Crystal record: K2TlAgH4 (Imm2)

K2TlAgH4 was derived from Cs3CuH4 (Imm2) by replacing Cu by Ag, then replacing Cs by Tl, then replacing 66.7% of the Tl by K in an ordered pattern.

VASP relaxed the cell in HSE06, with PBE PAW potentials (H, K_sv, Ag, Tl_d), a 520 eV cutoff, Gaussian smearing of 0.02 eV, 25% exact exchange screened at 0.2 1/Å, and energies, forces and stresses corrected to twice the k-points along each axis by r2SCAN's change. A copy was also relaxed with r2SCAN (VASP) and the machine-learned potential PET-MAD-S 1.6.

Computing times, on virtual CPUs of a shared AMD EPYC server
Method | k-points | One run
HSE06 (VASP) | 3×3×3 | 8.7 min on 2 CPUs
r2SCAN (VASP) | 6×6×6 | 3.7 min on 2 CPUs
M05 (VASP) | 3×3×3 | 9.7 min on 2 CPUs
HSE06+BSE (VASP) | 6×6×6 | 32 min on 16 CPUs
PET-MAD-S 1.6 | n/a | under 1 s on 1 CPU
One run is the wall time to compute the 8-atom cell from scratch, at fixed geometry with those k-points, plus any analysis of its bands, orbitals and charges, which differs between methods. Semilocal runs correct the energies, forces and stresses of HSE06 (VASP) for a coarse k-mesh, and a single run's time leaves them out. The time of a method with +BSE in its name includes its semilocal bands and screening, but not the run whose gap it borrows.

Spin-orbit coupling is left out of the properties listed below, though the crystal holds Tl. Optical values are for the mean permittivity over polarisations, from direct transitions, broadened by 0.1 eV or more, and lack excitons, local fields and phonons. They have a k-mesh of their own (10×10×10), which can leave them a few per cent off. For HSE06 they come from its own bands, often on a coarser mesh. The onset of absorption is not the band gap. In tests on known crystals, it was typically 23% too low in PBEsol and 8% too low in r2SCAN, but 9% too high with the hybrid HSE06. The HSE06 k-mesh is coarse, which can put its gap about 0.05 eV off.

Orthorhombic, Imm2 (No. 44), with a = 5.843 Å, b = 8.453 Å, c = 6.098 Å
H 4c (0.246, 0, 0.728), 4d (0, 0.300, 0.913)
Ag 2b (0, 1/2, 0.010)
Tl 2a (0, 0, 0.974)
K 4d (0, 0.244, 0.463)

Band gap (eV): HSE06 gives 2.22, r2SCAN gives 1.65
Formation energy (eV/atom): HSE06 gives −0.070, r2SCAN gives −0.123, PET-MAD-S 1.6 gives −0.107
Volume per atom (Å³): HSE06 gives 18.82, r2SCAN gives 18.25, PET-MAD-S 1.6 gives 18.03
Onset of strong absorption (10 per μm), in eV: HSE06 gives 2.96, r2SCAN gives 2.43

In HSE06 the gap is indirect. M05 typically makes a semiconductor's gap 0.8 eV too wide. The hybrid M05 in the program VASP disagrees on the band gap, giving 2.85 eV.

At 0 K, PBEsol in the program VASP finds no imaginary vibration at the zone centre.